Computed properties of PTaO4 (Cm)

PTaO4 was derived from BiTaO4 (Cm) by replacing Bi by P.

Method
We optimised the atoms and lattice with plane-wave HSE06 in our DFT code, keeping the symmetry. For comparison we relaxed it with r2SCAN (our DFT code), the machine-learned potential SevenNet-l3i5 and r2SCAN+D3(BJ)-ATM (our DFT code).

Computing times, on virtual CPUs of a shared AMD EPYC server
Method | k-points | One run
HSE06 (our DFT code) | 7×7×7 | 1.8 min on 2 CPUs
HSE06 (VASP) | 4×4×4 | not given
r2SCAN (our DFT code) | 7×7×7 | 62 s on 1 CPU
r2SCAN+D3(BJ)-ATM (our DFT code) | 7×7×7 | 32 s on 1 CPU
TASK (VASP) | 7×7×7 | not given
DD-PBE0 (our DFT code) | 4×4×4 | 43 s on 1 CPU
HSE06+BSE (VASP) | 7×7×7 | not given
SevenNet-l3i5 | n/a | under 1 s on 1 CPU
One run is the wall time to compute the 6-atom cell from scratch, at fixed geometry with those k-points, plus any analysis of its bands, orbitals and charges, which differs between methods. One run of DD-PBE0 (our DFT code) leaves out the run for its permittivity. Semilocal runs correct the energies, forces and stresses of HSE06 (VASP) for a coarse k-mesh, and a single run's time leaves them out. The time of a method with +BSE in its name includes its semilocal bands and screening, but not the run whose gap it borrows.

A machine-learned potential finds that this structure, once disturbed, distorts and gains at least 83 meV per atom. The formation energy's elemental references include orthorhombic P.

Structure
The crystal is monoclinic (Cm). Its primitive cell in extended XYZ format, in Å:
6
Lattice="5.2343 -1.9392 -0.0123 5.2343 1.9392 -0.0123 -0.4429 0 3.9812" pbc="T T T"
O 0.697 0 2.603
O 2.716 0 0.746
O 4.482 0 3.243
O 8.442 0 2.737
Ta 2.657 0 2.553
P 9.979 0 3.615

Ta has 6 O at 1.81 to 2.21 Å; P has 4 O at 1.58 to 1.99 Å.

Properties
Property | Method and value
Band gap (eV) | HSE06 gives 2.86, r2SCAN gives 1.99, r2SCAN+D3(BJ)-ATM gives 1.94
Formation energy (eV/atom) | HSE06 gives −2.140, r2SCAN gives −2.245, SevenNet-l3i5 gives −2.067, r2SCAN+D3(BJ)-ATM gives −2.255
Volume per atom (Å³) | HSE06 gives 13.47, r2SCAN gives 13.50, SevenNet-l3i5 gives 13.81, r2SCAN+D3(BJ)-ATM gives 13.39
Harmonic-mean hole mass (m_e) | r2SCAN gives 1.80, r2SCAN+D3(BJ)-ATM gives 1.75
Highest TO phonon at Γ (cm⁻¹) | SevenNet-l3i5 gives 873

In HSE06 the gap is indirect; the conduction edge is mainly Ta d. Excitons were added by the Bethe-Salpeter equation (HSE06+BSE, in VASP), on r2SCAN bands moved rigidly to the gap of HSE06. In tests, such excitons' binding energies lay 10 to 90% above those of published calculations. The ions are held still. In a polar crystal their screening weakens the real binding, at times severalfold if it is well under 1 eV. The equation's k-mesh and limited bands can put its refractive index 5% off, or 10% near the absorption edge. HSE06's gap is often 1 to 3 eV too narrow in a wide-gap crystal, and about 1 eV in a thin film, which puts the excitons too low by as much, and an index up to 15% too high. In HSE06+BSE, the lowest direct exciton's binding energy is 0.53 eV, the lowest bright exciton's energy is 2.93 eV and the mean refractive index at 589 nm is 2.37. The binding energy counts from the smallest direct gap, and that exciton is bright.

Stability
At 0 K, PBEsol in our DFT code finds it unstable, with imaginary vibration at the zone centre (down to 429i cm⁻¹).